Relaxed structures: SnF2

Films of SnF2 were cut with (001) or (101) faces. Each has the bulk's composition, and bare surfaces. The in-plane lattice was held at the bulk's, and all atoms relaxed.

The (001) surface of SnF2 (P41212), 12.4 Å film, relaxed in PBEsol (VASP):
18
Lattice="5.0497 0 0 0 5.0497 0 0 0 24.607" pbc="T T F"
Sn 2.403 2.453 6.458
F 3.957 4.048 6.805
F 1.096 0.707 6.979
F 3.612 1.574 7.91
F 1.441 3.271 8.12
Sn 4.935 4.895 8.447
Sn 2.915 2.455 11.321
F 1.298 0.863 11.57
F 4.111 4.264 11.919
F 1.586 3.311 12.688
F 3.823 1.661 13.037
Sn 0.39 0.07 13.286
Sn 2.411 2.679 16.16
F 3.966 4.303 16.487
F 1.087 0.951 16.697
F 3.621 1.818 17.628
F 1.432 3.527 17.802
Sn 4.928 0.072 18.148

The (101) surface of SnF2 (P41212), 8.6 Å film, relaxed in PBEsol (VASP) (doubtful):
24
Lattice="9.6139 0 0 0 5.0497 0 0 0 20.6562" pbc="T T F"
Sn 5.839 4.928 6.65
F 7.817 0.817 6.916
F 3.654 4.423 7.067
F 1.07 1.013 7.452
Sn 9.196 2.475 7.459
F 5.264 1.462 7.887
F 6.366 3.939 8.476
Sn 2.643 0.08 8.798
F 1.129 3.63 8.785
F 8.586 1.862 9.396
F 3.789 3.211 9.657
Sn 5.713 2.46 9.926
Sn 8.707 4.985 10.73
F 1.016 0.686 11
F 5.834 4.387 11.261
F 3.677 1.105 11.872
Sn 2.163 2.605 11.859
F 8.054 1.414 12.18
F 9.155 3.987 12.769
F 3.736 3.537 13.204
Sn 5.224 4.999 13.197
F 1.151 1.898 13.59
F 6.603 3.342 13.74
Sn 8.581 2.403 14.007
